Relaxed structures: Si3P4

One point defect at a time was put into Si3P4: P vacancy; Si vacancy; P-on-Si antisite. The perfect cell has 28 atoms. Its lattice was held, and the atoms relaxed.

A neutral P vacancy in Si3P4 (I-43d), 28-atom cell, relaxed in PBE (VASP):
{"group": "R3", "cell": {"a": 11.426, "c": 13.994}, "sites": [["P", "3a", 0, 0, 0.0135], ["P", "3a", 0, 0, 0.487], ["P", "3a", 0, 0, 0.7508], ["P", "9b", 0.0014, 0.5016, 0.0008], ["P", "9b", 0.0036, 0.5024, 0.2503], ["P", "9b", 0.1641, 0.3384, 0.0776], ["P", "9b", 0.1655, 0.3459, 0.837], ["Si", "9b", 0.1618, 0.7062, 0.7085], ["Si", "9b", 0.1633, 0.4563, 0.4596], ["Si", "9b", 0.1687, 0.7119, 0.2066], ["Si", "9b", 0.174, 0.0349, 0.2942]]}

A neutral Si vacancy in Si3P4 (I-43d), 28-atom cell, relaxed in PBE (VASP):
{"group": "P-4", "cell": {"a": 8.079, "c": 8.079}, "sites": [["P", "4h", 0.0052, 0.7357, 0.6052], ["P", "4h", 0.0228, 0.7518, 0.124], ["P", "4h", 0.2639, 0.4805, 0.3612], ["P", "4h", 0.3382, 0.5821, 0.8203], ["Si", "1b", 0, 0, 0.5], ["Si", "2g", 0, 0.5, 0.2435], ["Si", "4h", 0.1259, 0.7686, 0.8577], ["Si", "4h", 0.2558, 0.3796, 0.6303]]}

A neutral P-on-Si antisite in Si3P4 (I-43d), 28-atom cell, relaxed in PBE (VASP):
{"group": "P-4", "cell": {"a": 8.079, "c": 8.079}, "sites": [["P", "1c", 0.5, 0.5, 0], ["P", "4h", 0.0067, 0.7422, 0.6201], ["P", "4h", 0.0084, 0.7553, 0.131], ["P", "4h", 0.2456, 0.491, 0.8872], ["P", "4h", 0.257, 0.4907, 0.369], ["Si", "1b", 0, 0, 0.5], ["Si", "2g", 0, 0.5, 0.2515], ["Si", "4h", 0.1285, 0.7513, 0.8755], ["Si", "4h", 0.252, 0.3737, 0.6266]]}
